Computed properties of RhPdCuIn (F-43m)

The starting structure is a calculated one from the Alexandria database (agm001344387).

How was it computed?
r2SCAN: meta-GGA DFT (our DFT code), gave the structure
PBEsol: plane-wave DFT (our DFT code), relaxed for itself
PET-OMat-S: machine-learned potential, relaxed for itself
TASK: meta-GGA DFT (VASP), at the r2SCAN geometry

Computing times, on virtual CPUs of a shared AMD EPYC server
Method | k-points | One run
r2SCAN (our DFT code) | 10×10×10 | 26 s on 1 CPU
r2SCAN (VASP) | 10×10×10 | not given
PBEsol (our DFT code) | 10×10×10 | 16 s on 1 CPU
TASK (VASP) | 10×10×10 | not given
r2SCAN+SOC (our DFT code) | 10×10×10 | 45 s on 1 CPU
HSE06 (our DFT code) | 10×10×10 | 41 s on 6 CPUs
HSE03 (our DFT code) | 10×10×10 | 39 s on 6 CPUs
PET-OMat-S | n/a | under 1 s on 1 CPU
One run is the wall time to compute the 4-atom cell from scratch, at fixed geometry with those k-points, plus any analysis of its bands, orbitals and charges, which differs between methods.

TASK is a meta-GGA for band gaps, whose exchange depends strongly on the kinetic energy density, with LDA correlation. The density of states is a broadened average over interpolated bands, and can be 20% or more from the value at the Fermi level itself.

What does the calculation predict?
Formation energy (eV/atom): r2SCAN gives −0.354, PBEsol gives −0.304, PET-OMat-S gives −0.302
Bulk modulus (GPa): PBEsol gives 178, PET-OMat-S gives 151
Density of states within 0.4 eV of E_F (states/eV per atom): r2SCAN gives 0.32, PBEsol gives 0.36, TASK gives 0.27
Shear modulus (GPa): PBEsol gives 58, PET-OMat-S gives 47

The hybrid HSE06 in our DFT code disagrees on the formation energy, giving −0.487 eV/atom.

What is known of its stability?
At 0 K, PBEsol finds no imaginary vibration at the zone centre.

Where are the atoms?
data_RhPdCuIn
_symmetry_space_group_name_H-M 'F-43m'
_symmetry_Int_Tables_number 216
_cell_length_a 6.199
_cell_length_b 6.199
_cell_length_c 6.199
_cell_angle_alpha 90
_cell_angle_beta 90
_cell_angle_gamma 90
loop_
_atom_site_label
_atom_site_fract_x
_atom_site_fract_y
_atom_site_fract_z
Cu1 0.25 0.25 0.25
Rh1 0 0 0
Pd1 0 0 0.5
In1 0.25 0.25 0.75